Relaxed structures: TaNb3W2C3

In TaNb3W2C3, every W atom was replaced by Ti, V or Mo. Each began in the structure of TaNb3W2C3, and the atoms and the lattice relaxed within its symmetry.

TaNb3W2C3 (P3m1), relaxed in r2SCAN+rVV10+SOC:
{"group": "P3m1", "cell": {"a": 3.098, "c": 14.473}, "sites": [["C", "1a", 0, 0, 0.0049], ["C", "1a", 0, 0, 0.331], ["C", "1a", 0, 0, 0.66], ["Nb", "1b", "1/3", "2/3", 0.4179], ["Nb", "1b", "1/3", "2/3", 0.7463], ["Nb", "1c", "2/3", "1/3", 0.9177], ["Ta", "1b", "1/3", "2/3", 0.0902], ["W", "1c", "2/3", "1/3", 0.2516], ["W", "1c", "2/3", "1/3", 0.5803]]}

TaNb3Ti2C3 (P3m1), relaxed in PBEsol:
{"group": "P3m1", "cell": {"a": 3.075, "c": 14.715}, "sites": [["C", "1a", 0, 0, 0.002], ["C", "1a", 0, 0, 0.3314], ["C", "1a", 0, 0, 0.663], ["Nb", "1b", "1/3", "2/3", 0.4169], ["Nb", "1b", "1/3", "2/3", 0.7478], ["Nb", "1c", "2/3", "1/3", 0.9168], ["Ta", "1b", "1/3", "2/3", 0.0864], ["Ti", "1c", "2/3", "1/3", 0.2522], ["Ti", "1c", "2/3", "1/3", 0.5835]]}

TaNb3Ti2C3 (P3m1), relaxed in r2SCAN+rVV10+SOC:
{"group": "P3m1", "cell": {"a": 3.092, "c": 14.786}, "sites": [["C", "1a", 0, 0, 0.0023], ["C", "1a", 0, 0, 0.3312], ["C", "1a", 0, 0, 0.6634], ["Nb", "1b", "1/3", "2/3", 0.417], ["Nb", "1b", "1/3", "2/3", 0.7482], ["Nb", "1c", "2/3", "1/3", 0.9166], ["Ta", "1b", "1/3", "2/3", 0.0865], ["Ti", "1c", "2/3", "1/3", 0.2515], ["Ti", "1c", "2/3", "1/3", 0.5833]]}

TaNb3V2C3 (P3m1), relaxed in PBEsol:
{"group": "P3m1", "cell": {"a": 3.039, "c": 14.354}, "sites": [["C", "1a", 0, 0, 0.006], ["C", "1a", 0, 0, 0.329], ["C", "1a", 0, 0, 0.6548], ["Nb", "1b", "1/3", "2/3", 0.4181], ["Nb", "1b", "1/3", "2/3", 0.7444], ["Nb", "1c", "2/3", "1/3", 0.9176], ["Ta", "1b", "1/3", "2/3", 0.0934], ["V", "1c", "2/3", "1/3", 0.2554], ["V", "1c", "2/3", "1/3", 0.5813]]}

TaNb3V2C3 (P3m1), relaxed in r2SCAN+rVV10+SOC:
{"group": "P3m1", "cell": {"a": 3.051, "c": 14.422}, "sites": [["C", "1a", 0, 0, 0.0066], ["C", "1a", 0, 0, 0.3285], ["C", "1a", 0, 0, 0.6547], ["Nb", "1b", "1/3", "2/3", 0.4183], ["Nb", "1b", "1/3", "2/3", 0.745], ["Nb", "1c", "2/3", "1/3", 0.9176], ["Ta", "1b", "1/3", "2/3", 0.0936], ["V", "1c", "2/3", "1/3", 0.2547], ["V", "1c", "2/3", "1/3", 0.5811]]}

TaNb3Mo2C3 (P3m1), relaxed in r2SCAN:
{"group": "P3m1", "cell": {"a": 3.11, "c": 14.486}, "sites": [["C", "1a", 0, 0, 0.0047], ["C", "1a", 0, 0, 0.3313], ["C", "1a", 0, 0, 0.66], ["Mo", "1c", "2/3", "1/3", 0.2528], ["Mo", "1c", "2/3", "1/3", 0.5811], ["Nb", "1b", "1/3", "2/3", 0.4172], ["Nb", "1b", "1/3", "2/3", 0.7455], ["Nb", "1c", "2/3", "1/3", 0.9176], ["Ta", "1b", "1/3", "2/3", 0.0898]]}

TaNb3Mo2C3 (P3m1), relaxed in PBEsol:
{"group": "P3m1", "cell": {"a": 3.091, "c": 14.403}, "sites": [["C", "1a", 0, 0, 0.0041], ["C", "1a", 0, 0, 0.3313], ["C", "1a", 0, 0, 0.66], ["Mo", "1c", "2/3", "1/3", 0.2532], ["Mo", "1c", "2/3", "1/3", 0.5815], ["Nb", "1b", "1/3", "2/3", 0.4172], ["Nb", "1b", "1/3", "2/3", 0.7454], ["Nb", "1c", "2/3", "1/3", 0.9177], ["Ta", "1b", "1/3", "2/3", 0.0896]]}

TaNb3Mo2C3 (P3m1), relaxed in r2SCAN+rVV10+SOC:
{"group": "P3m1", "cell": {"a": 3.103, "c": 14.456}, "sites": [["C", "1a", 0, 0, 0.0047], ["C", "1a", 0, 0, 0.3313], ["C", "1a", 0, 0, 0.66], ["Mo", "1c", "2/3", "1/3", 0.2525], ["Mo", "1c", "2/3", "1/3", 0.5809], ["Nb", "1b", "1/3", "2/3", 0.4174], ["Nb", "1b", "1/3", "2/3", 0.7458], ["Nb", "1c", "2/3", "1/3", 0.9175], ["Ta", "1b", "1/3", "2/3", 0.09]]}
